Relaxed structures: CoAl

Films of CoAl with (11-20) faces were cut to different thicknesses. Each has the bulk's composition, and bare surfaces. Indices refer to the conventional cell of the ordered crystal (R-3m). On the cubic axes of the simpler crystal in which Al and Co aren't told apart, (11-20) is of the type {110}. The in-plane lattice was held at the bulk's, and all atoms relaxed.

The (11-20) surface of CoAl (R-3m), 4.1 Å film, spin-polarized, relaxed in PBE (VASP):
6
Lattice="4.1805 -0.0005 0 -1.7614 4.3583 0 0 0 15.7141" pbc="T T F"
Al -0.881 2.179 6.451
Co 2.09 0 6.704
Al 0 0 7.857
Co 1.21 2.179 7.857
Co 2.09 0 9.01
Al -0.881 2.179 9.263

The (11-20) surface of CoAl (R-3m), 5.4 Å film, spin-polarized, relaxed in PBE (VASP):
8
Lattice="4.1805 -0.0005 0 -1.7614 4.3583 0 0 0 17.0712" pbc="T T F"
Al -0.881 2.179 6.418
Co 2.09 0 6.803
Co 1.21 2.179 7.739
Al 0 0 7.878
Al -0.881 2.179 9.193
Co 2.09 0 9.332
Co 1.21 2.179 10.268
Al 0 0 10.653

The (11-20) surface of CoAl (R-3m), 6.8 Å film, spin-polarized, relaxed in PBE (VASP):
10
Lattice="4.1805 -0.0005 0 -1.7614 4.3583 0 0 0 18.4282" pbc="T T F"
Al -0.881 2.179 6.443
Co 2.09 0 6.747
Al 0 0 7.834
Co 1.21 2.179 7.793
Co 2.09 0 9.214
Al -0.881 2.179 9.214
Al 0 0 10.594
Co 1.21 2.179 10.635
Co 2.09 0 11.681
Al -0.881 2.179 11.985

The (11-20) surface of CoAl (R-3m), 8.1 Å film, spin-polarized, relaxed in PBE (VASP):
12
Lattice="4.1805 -0.0005 0 -1.7614 4.3583 0 0 0 19.7853" pbc="T T F"
Al -0.881 2.179 6.425
Co 2.09 0 6.789
Co 1.21 2.179 7.762
Al 0 0 7.864
Al -0.881 2.179 9.172
Co 2.09 0 9.274
Co 1.21 2.179 10.511
Al 0 0 10.614
Al -0.881 2.179 11.921
Co 2.09 0 12.023
Co 1.21 2.179 12.997
Al 0 0 13.361
